Relaxed structures: V3B2

In V3B2, one B atom in 12 was replaced by F, Br or Te. All runs used one cell of 30 atoms, in which the atoms and the lattice relaxed.

V3B2 (P4/mbm), relaxed in r2SCAN+SOC:
{"group": "P4/mbm", "cell": {"a": 5.7, "c": 3.006}, "sites": [["B", "4g", 0.1107, 0.3893, 0], ["V", "2a", 0, 0, 0], ["V", "4h", 0.1785, 0.6785, 0.5]]}

V3B2 (P4/mbm), relaxed in HSE06:
{"group": "P4/mbm", "cell": {"a": 5.662, "c": 2.998}, "sites": [["B", "4g", 0.1109, 0.3891, 0], ["V", "2a", 0, 0, 0], ["V", "4h", 0.1783, 0.6783, 0.5]]}

V3B2 (P4/mbm), relaxed in HSE12s:
{"group": "P4/mbm", "cell": {"a": 5.644, "c": 2.993}, "sites": [["B", "4g", 0.1108, 0.3892, 0], ["V", "2a", 0, 0, 0], ["V", "4h", 0.1784, 0.6784, 0.5]]}

F substituting for B in V3B2 (P4/mbm), 1 in 12, relaxed in r2SCAN:
{"group": "Amm2", "cell": {"a": 9.079, "b": 8.059, "c": 8.141}, "sites": [["B", "2a", 0, 0, 0.1265], ["B", "4c", 0.3293, 0, 0.8931], ["B", "4c", 0.3346, 0, 0.1147], ["B", "4d", 0, 0.1119, 0.4966], ["B", "8f", 0.3375, 0.1122, 0.4998], ["F", "2a", 0, 0, 0.8095], ["V", "2b", 0.5, 0, 0.322], ["V", "2b", 0.5, 0, 0.6817], ["V", "4c", 0.1676, 0, 0.3265], ["V", "4c", 0.1792, 0, 0.6693], ["V", "4d", 0, 0.2497, 0.2506], ["V", "4e", 0.5, 0.1767, 0.0023], ["V", "8f", 0.1706, 0.1835, 0.0117], ["V", "8f", 0.3337, 0.249, 0.752]]}

F substituting for B in V3B2 (P4/mbm), 1 in 12, relaxed in PBEsol:
{"group": "Amm2", "cell": {"a": 9.02, "b": 8.027, "c": 8.095}, "sites": [["B", "2a", 0, 0, 0.1266], ["B", "4c", 0.33, 0, 0.8924], ["B", "4c", 0.3345, 0, 0.1147], ["B", "4d", 0, 0.1123, 0.4971], ["B", "8f", 0.3375, 0.1124, 0.4998], ["F", "2a", 0, 0, 0.8121], ["V", "2b", 0.5, 0, 0.3219], ["V", "2b", 0.5, 0, 0.6816], ["V", "4c", 0.1677, 0, 0.3264], ["V", "4c", 0.1789, 0, 0.6699], ["V", "4d", 0, 0.25, 0.7503], ["V", "4e", 0.5, 0.1769, 0.0023], ["V", "8f", 0.1709, 0.1835, 0.0112], ["V", "8f", 0.3339, 0.2493, 0.7519]]}

F substituting for B in V3B2 (P4/mbm), 1 in 12, relaxed in r2SCAN+SOC:
{"group": "Amm2", "cell": {"a": 9.08, "b": 8.059, "c": 8.14}, "sites": [["B", "2a", 0, 0, 0.1264], ["B", "4c", 0.3293, 0, 0.8931], ["B", "4c", 0.3346, 0, 0.1147], ["B", "4d", 0, 0.1119, 0.4966], ["B", "8f", 0.3375, 0.1122, 0.4998], ["F", "2a", 0, 0, 0.8095], ["V", "2b", 0.5, 0, 0.322], ["V", "2b", 0.5, 0, 0.6817], ["V", "4c", 0.1675, 0, 0.3265], ["V", "4c", 0.1792, 0, 0.6693], ["V", "4d", 0, 0.2497, 0.2506], ["V", "4e", 0.5, 0.1767, 0.0023], ["V", "8f", 0.1707, 0.1835, 0.0117], ["V", "8f", 0.3338, 0.249, 0.752]]}

F substituting for B in V3B2 (P4/mbm), 1 in 12, relaxed in HSE06:
{"group": "Amm2", "cell": {"a": 9.04, "b": 8.013, "c": 8.083}, "sites": [["B", "2a", 0, 0, 0.1263], ["B", "4c", 0.3297, 0, 0.8928], ["B", "4c", 0.3348, 0, 0.1153], ["B", "4d", 0, 0.1124, 0.4964], ["B", "8f", 0.3373, 0.1127, 0.4999], ["F", "2a", 0, 0, 0.8097], ["V", "2b", 0.5, 0, 0.3222], ["V", "2b", 0.5, 0, 0.6812], ["V", "4c", 0.1674, 0, 0.3269], ["V", "4c", 0.1785, 0, 0.6697], ["V", "4d", 0, 0.2495, 0.2507], ["V", "4e", 0.5, 0.1766, 0.0021], ["V", "8f", 0.1704, 0.183, 0.0115], ["V", "8f", 0.3339, 0.2489, 0.7518]]}

F substituting for B in V3B2 (P4/mbm), 1 in 12, relaxed in HSE12s:
{"group": "Amm2", "cell": {"a": 9.024, "b": 7.987, "c": 8.057}, "sites": [["B", "2a", 0, 0, 0.1261], ["B", "4c", 0.3295, 0, 0.893], ["B", "4c", 0.335, 0, 0.1154], ["B", "4d", 0, 0.1121, 0.4962], ["B", "8f", 0.3373, 0.1126, 0.4999], ["F", "2a", 0, 0, 0.8083], ["V", "2b", 0.5, 0, 0.3221], ["V", "2b", 0.5, 0, 0.6815], ["V", "4c", 0.1673, 0, 0.3271], ["V", "4c", 0.1782, 0, 0.6698], ["V", "4d", 0, 0.2496, 0.2511], ["V", "4e", 0.5, 0.1766, 0.002], ["V", "8f", 0.1701, 0.1831, 0.0116], ["V", "8f", 0.3338, 0.2487, 0.7516]]}

Br substituting for B in V3B2 (P4/mbm), 1 in 12, relaxed in r2SCAN:
{"group": "Amm2", "cell": {"a": 9.166, "b": 8.134, "c": 8.173}, "sites": [["B", "2a", 0, 0, 0.1432], ["B", "4c", 0.3358, 0, 0.1115], ["B", "4c", 0.3366, 0, 0.8889], ["B", "4d", 0, 0.1111, 0.4993], ["B", "8f", 0.3387, 0.112, 0.498], ["Br", "2a", 0, 0, 0.8731], ["V", "2b", 0.5, 0, 0.3199], ["V", "2b", 0.5, 0, 0.6781], ["V", "4c", 0.1712, 0, 0.3259], ["V", "4c", 0.1802, 0, 0.6641], ["V", "4d", 0, 0.2409, 0.2447], ["V", "4e", 0.5, 0.1774, 0.9996], ["V", "8f", 0.1751, 0.1844, 0.0067], ["V", "8f", 0.336, 0.2497, 0.7498]]}

Br substituting for B in V3B2 (P4/mbm), 1 in 12, relaxed in PBEsol:
{"group": "Amm2", "cell": {"a": 9.097, "b": 8.095, "c": 8.135}, "sites": [["B", "2a", 0, 0, 0.1424], ["B", "4c", 0.3358, 0, 0.112], ["B", "4c", 0.3365, 0, 0.8885], ["B", "4d", 0, 0.1116, 0.4992], ["B", "8f", 0.3388, 0.1125, 0.498], ["Br", "2a", 0, 0, 0.873], ["V", "2b", 0.5, 0, 0.3199], ["V", "2b", 0.5, 0, 0.6781], ["V", "4c", 0.1713, 0, 0.326], ["V", "4c", 0.1798, 0, 0.6641], ["V", "4d", 0, 0.2412, 0.2449], ["V", "4e", 0.5, 0.1772, 0.9996], ["V", "8f", 0.1749, 0.1839, 0.0066], ["V", "8f", 0.3359, 0.2498, 0.7499]]}

Br substituting for B in V3B2 (P4/mbm), 1 in 12, relaxed in r2SCAN+SOC:
{"group": "Amm2", "cell": {"a": 9.167, "b": 8.134, "c": 8.172}, "sites": [["B", "2a", 0, 0, 0.1431], ["B", "4c", 0.3358, 0, 0.1115], ["B", "4c", 0.3366, 0, 0.8889], ["B", "4d", 0, 0.1111, 0.4993], ["B", "8f", 0.3387, 0.112, 0.498], ["Br", "2a", 0, 0, 0.8731], ["V", "2b", 0.5, 0, 0.3199], ["V", "2b", 0.5, 0, 0.678], ["V", "4c", 0.1712, 0, 0.3259], ["V", "4c", 0.1803, 0, 0.6642], ["V", "4d", 0, 0.2409, 0.2446], ["V", "4e", 0.5, 0.1774, 0.9995], ["V", "8f", 0.1752, 0.1844, 0.0067], ["V", "8f", 0.3361, 0.2497, 0.7498]]}

Br substituting for B in V3B2 (P4/mbm), 1 in 12, relaxed in HSE06:
{"group": "Amm2", "cell": {"a": 9.108, "b": 8.081, "c": 8.12}, "sites": [["B", "2a", 0, 0, 0.1422], ["B", "4c", 0.3358, 0, 0.1119], ["B", "4c", 0.3368, 0, 0.8885], ["B", "4d", 0, 0.1113, 0.499], ["B", "8f", 0.3381, 0.1124, 0.4983], ["Br", "2a", 0, 0, 0.8744], ["V", "2b", 0.5, 0, 0.3201], ["V", "2b", 0.5, 0, 0.6779], ["V", "4c", 0.1706, 0, 0.3256], ["V", "4c", 0.1785, 0, 0.6649], ["V", "4d", 0, 0.2412, 0.2449], ["V", "4e", 0.5, 0.1773, 0.9994], ["V", "8f", 0.1741, 0.1833, 0.0063], ["V", "8f", 0.336, 0.2497, 0.7496]]}

Br substituting for B in V3B2 (P4/mbm), 1 in 12, relaxed in HSE12s:
{"group": "Amm2", "cell": {"a": 9.082, "b": 8.055, "c": 8.097}, "sites": [["B", "2a", 0, 0, 0.1417], ["B", "4c", 0.3358, 0, 0.1117], ["B", "4c", 0.3368, 0, 0.8887], ["B", "4d", 0, 0.1111, 0.4991], ["B", "8f", 0.3378, 0.1123, 0.4983], ["Br", "2a", 0, 0, 0.8753], ["V", "2b", 0.5, 0, 0.3198], ["V", "2b", 0.5, 0, 0.678], ["V", "4c", 0.1702, 0, 0.3252], ["V", "4c", 0.1777, 0, 0.6654], ["V", "4d", 0, 0.2414, 0.2452], ["V", "4e", 0.5, 0.1775, 0.9993], ["V", "8f", 0.1737, 0.1834, 0.0062], ["V", "8f", 0.336, 0.2497, 0.7496]]}

Te substituting for B in V3B2 (P4/mbm), 1 in 12, relaxed in r2SCAN:
{"group": "Amm2", "cell": {"a": 9.211, "b": 8.229, "c": 8.227}, "sites": [["B", "2a", 0, 0, 0.1424], ["B", "4c", 0.3364, 0, 0.1113], ["B", "4c", 0.3373, 0, 0.8894], ["B", "4d", 0, 0.1108, 0.4994], ["B", "8f", 0.3413, 0.111, 0.4972], ["Te", "2a", 0, 0, 0.8777], ["V", "2b", 0.5, 0, 0.319], ["V", "2b", 0.5, 0, 0.679], ["V", "4c", 0.172, 0, 0.3252], ["V", "4c", 0.1837, 0, 0.6597], ["V", "4d", 0, 0.2356, 0.2436], ["V", "4e", 0.5, 0.1769, 0.9994], ["V", "8f", 0.1795, 0.1892, 0.0093], ["V", "8f", 0.3373, 0.2496, 0.7501]]}

Te substituting for B in V3B2 (P4/mbm), 1 in 12, relaxed in PBEsol:
{"group": "Amm2", "cell": {"a": 9.142, "b": 8.192, "c": 8.188}, "sites": [["B", "2a", 0, 0, 0.1427], ["B", "4c", 0.3364, 0, 0.1117], ["B", "4c", 0.3369, 0, 0.8888], ["B", "4d", 0, 0.1113, 0.4995], ["B", "8f", 0.3417, 0.1114, 0.497], ["Te", "2a", 0, 0, 0.8774], ["V", "2b", 0.5, 0, 0.3187], ["V", "2b", 0.5, 0, 0.6791], ["V", "4c", 0.1723, 0, 0.3255], ["V", "4c", 0.1838, 0, 0.6594], ["V", "4d", 0, 0.2358, 0.2436], ["V", "4e", 0.5, 0.1768, 0.9994], ["V", "8f", 0.1795, 0.1893, 0.0094], ["V", "8f", 0.3372, 0.2497, 0.7501]]}

Te substituting for B in V3B2 (P4/mbm), 1 in 12, relaxed in r2SCAN+SOC:
{"group": "Amm2", "cell": {"a": 9.21, "b": 8.228, "c": 8.228}, "sites": [["B", "2a", 0, 0, 0.1422], ["B", "4c", 0.3364, 0, 0.1113], ["B", "4c", 0.3373, 0, 0.8893], ["B", "4d", 0, 0.1108, 0.4994], ["B", "8f", 0.3412, 0.111, 0.4972], ["Te", "2a", 0, 0, 0.8776], ["V", "2b", 0.5, 0, 0.319], ["V", "2b", 0.5, 0, 0.679], ["V", "4c", 0.1718, 0, 0.3252], ["V", "4c", 0.1837, 0, 0.6597], ["V", "4d", 0, 0.2356, 0.2436], ["V", "4e", 0.5, 0.1769, 0.9994], ["V", "8f", 0.1795, 0.1891, 0.0093], ["V", "8f", 0.3373, 0.2496, 0.7501]]}

Te substituting for B in V3B2 (P4/mbm), 1 in 12, relaxed in HSE06:
{"group": "Amm2", "cell": {"a": 9.16, "b": 8.175, "c": 8.173}, "sites": [["B", "2a", 0, 0, 0.1417], ["B", "4c", 0.3366, 0, 0.1118], ["B", "4c", 0.3373, 0, 0.8891], ["B", "4d", 0, 0.1111, 0.4993], ["B", "8f", 0.3408, 0.1114, 0.4975], ["Te", "2a", 0, 0, 0.8774], ["V", "2b", 0.5, 0, 0.3194], ["V", "2b", 0.5, 0, 0.6789], ["V", "4c", 0.1715, 0, 0.3248], ["V", "4c", 0.183, 0, 0.6601], ["V", "4d", 0, 0.2355, 0.2437], ["V", "4e", 0.5, 0.1767, 0.9992], ["V", "8f", 0.1787, 0.1882, 0.0093], ["V", "8f", 0.3373, 0.2495, 0.7498]]}

Te substituting for B in V3B2 (P4/mbm), 1 in 12, relaxed in HSE12s:
{"group": "Amm2", "cell": {"a": 9.137, "b": 8.155, "c": 8.148}, "sites": [["B", "2a", 0, 0, 0.141], ["B", "4c", 0.3365, 0, 0.1118], ["B", "4c", 0.3373, 0, 0.8894], ["B", "4d", 0, 0.1109, 0.4993], ["B", "8f", 0.3406, 0.1112, 0.4976], ["Te", "2a", 0, 0, 0.8775], ["V", "2b", 0.5, 0, 0.3193], ["V", "2b", 0.5, 0, 0.6791], ["V", "4c", 0.1711, 0, 0.3245], ["V", "4c", 0.1823, 0, 0.6601], ["V", "4d", 0, 0.2354, 0.2436], ["V", "4e", 0.5, 0.1769, 0.9992], ["V", "8f", 0.1782, 0.1884, 0.0094], ["V", "8f", 0.3372, 0.2495, 0.7498]]}
